Crystal record: RuCoAgAl (F-43m)

This crystal was derived from RuRhAgAl (F-43m; itself made from RuNiAl2 by substitution) by replacing Rh by Co.

How was it computed?
Structure relaxed by PBE in the program VASP. Relaxed separately: the machine-learned potential SevenNet-0 and r2SCAN (VASP).

Computing times, on virtual CPUs of a shared server
Method | k-points | One run
PBE (VASP) | 10×10×10 | 85 s on 1 CPU
r2SCAN (VASP) | 10×10×10 | 6.4 min on 4 CPUs
SevenNet-0 | n/a | under 1 s on 1 CPU
One run is the wall time to compute the 4-atom cell from scratch, at fixed geometry with those k-points, plus any analysis of its bands, orbitals and charges, which differs between methods.

A machine-learned potential finds that this structure, once disturbed, distorts and gains at least 59 meV per atom. The plasma energy is the unscreened one, from the bands' slopes on the Fermi surface, which was sampled on a fine grid of its own, and not on the k-mesh. It is not the plasmon's energy, which is shifted by transitions between bands. Among metals that have been measured, Drude fits to optical data mostly come within 10% of such values for simple and noble metals. They are up to about 40% lower for transition metals and their compounds, and lower still for strongly correlated ones. Bulk RuCoAgAl was computed with parallel spins. At its relaxed geometry under PBE, one antiparallel start ends about 50 meV per magnetic atom higher, and no other order was tried.

Where are the atoms?
The crystal is cubic (F-43m). Its primitive cell in POSCAR format:
RuCoAgAl
1.0
0 3.0449 3.0449
3.0449 0 3.0449
3.0449 3.0449 0
Al Ru Co Ag
1 1 1 1
Direct
0.25 0.25 0.25
0.5 0.5 0.5
0 0 0
0.75 0.75 0.75

What does the calculation predict?
Formation energy (eV/atom): PBE gives 0.143, SevenNet-0 gives 0.195
Spin moment per atom (μB): PBE gives 0.48, r2SCAN gives 0.49
Volume per atom (Å³): PBE gives 14.11, SevenNet-0 gives 14.48, r2SCAN gives 14.04
Drude plasma energy (mean over directions), in eV: PBE gives 4.45

It has no band gap in PBE, and the states at the Fermi level are mainly Co d and Ru d.

What is known of its stability?
At 0 K, PBE finds no imaginary vibration at the zone centre, though SevenNet-0 finds it unstable against strain. In PBE it is unstable against its elements.